Magnetic moments of Cr2Se3O9 (P63/m)

The starting structure is that of Fe2Se3O9 (P63/m), with Fe replaced by Cr.

VASP relaxed the atoms and the lattice in PBE+U, with PBE PAW potentials (O, Cr_pv, Se), a 520 eV cutoff, Gaussian smearing of 0.05 eV, U = 3.7 eV on Cr d and 3×3×3 k-points along the computed cell's own vectors. r2SCAN was run once at that geometry, with no U, from the same starting spins. Its potential for Cr has the 3p shell in the core. The spins are collinear and spin–orbit coupling is left out, so no moment has an orbital part. An atom's moment is the part within a sphere round it, so the atoms' moments needn't add up to the cell's. In a test, such moments on V to Ni lay typically 0.2 to 0.4 μB from measured ordered moments. In a test, a search of spin orders like the one below ended with antiparallel spins for three in four known antiferromagnets, and with parallel ones for seven in eight ferromagnets.

Computing times, on virtual CPUs of a shared Intel Xeon server
Method | k-points | Work | Runs | Total CPU time
PBE+U (VASP) | 3×3×3 | 1 cell of 28 atoms, relaxed | 6 | 78 min
r2SCAN (VASP) | 3×3×3 | 1 cell of 28 atoms, fixed geometry | 1 | 32 min
A total includes any relaxation, mostly from another method's geometry, and further runs for band edges, spin states, other properties or references, whose cells and meshes can differ.

The PBE+U formation energy is against the pure elements, each relaxed by the same method but with no U on Cr. It includes the fitted corrections of Wang et al. (2021) that the Materials Project uses: −0.687 eV for each O and −1.999 eV for each Cr. In a test on known compounds, such values lay typically 0.05 eV per atom from measured enthalpies, and over 0.18 in one case of ten. It doesn't show whether the crystal is stable against other compounds.

The crystal is hexagonal (P63/m). Its 28-atom cell in JSON:
{"lattice_angstrom": [[8.0965, 0.0, 0.0], [-4.0483, 7.0118, 0.0], [0.0, 0.0, 7.4783]], "species": ["O", "O", "O", "O", "O", "O", "O", "O", "O", "O", "O", "O", "O", "O", "O", "O", "O", "O", "Cr", "Cr", "Cr", "Cr", "Se", "Se", "Se", "Se", "Se", "Se"], "fractional": [[0.2462, 0.4235, 0.0678], [0.8227, 0.2462, 0.5678], [0.5765, 0.8227, 0.0678], [0.7538, 0.5765, 0.5678], [0.1773, 0.7538, 0.0678], [0.4235, 0.1773, 0.5678], [0.7538, 0.5765, 0.9322], [0.1773, 0.7538, 0.4322], [0.4235, 0.1773, 0.9322], [0.2462, 0.4235, 0.4322], [0.8227, 0.2462, 0.9322], [0.5765, 0.8227, 0.4322], [0.878, 0.4705, 0.25], [0.4074, 0.878, 0.75], [0.5295, 0.4074, 0.25], [0.122, 0.5295, 0.75], [0.5926, 0.122, 0.25], [0.4705, 0.5926, 0.75], [0.3333, 0.6667, 0.9408], [0.6667, 0.3333, 0.4408], [0.6667, 0.3333, 0.0592], [0.3333, 0.6667, 0.5592], [0.2766, 0.316, 0.25], [0.9606, 0.2766, 0.75], [0.684, 0.9606, 0.25], [0.7234, 0.684, 0.75], [0.0394, 0.7234, 0.25], [0.316, 0.0394, 0.75]]}

Spin moments in μB, in the same order of atoms:
PBE+U: −0.01 −0.01 −0.01 −0.01 −0.01 −0.01 0.01 0.01 0.01 0.01 0.01 0.01 0.00 0.00 0.00 0.00 0.00 0.00 2.92 2.92 −2.92 −2.92 0.00 0.00 0.00 0.00 0.00 0.00
r2SCAN: −0.01 −0.01 −0.01 −0.01 −0.01 −0.01 0.01 0.01 0.01 0.01 0.01 0.01 0.00 0.00 0.00 0.00 0.00 0.00 2.85 2.85 −2.85 −2.85 0.00 0.00 0.00 0.00 0.00 0.00

Net spin moment of the 28-atom cell: PBE+U gives 0.00 μB, r2SCAN gives 0.00 μB
Formation energy: PBE+U gives −1.637 eV/atom
Volume: PBE+U gives 15.16 Å³ per atom

In PBE+U the state given has antiparallel spins that cancel, and a gap at the computed k-points. Its spins started with sizes of 4 μB on Cr. The crystal was first relaxed from a start with parallel spins, and two other patterns of signs were then tried at that geometry. The lower lay 10 meV per atom of Cr below the first state, so it was relaxed in its turn and is the one given. The first had parallel spins, with a net moment of 12.00 μB for this cell. An order that wasn't tried may lie lower. The relaxation kept the symmetry of the atoms and their starting spins. Any distortions of under 0.02 Å were then averaged out.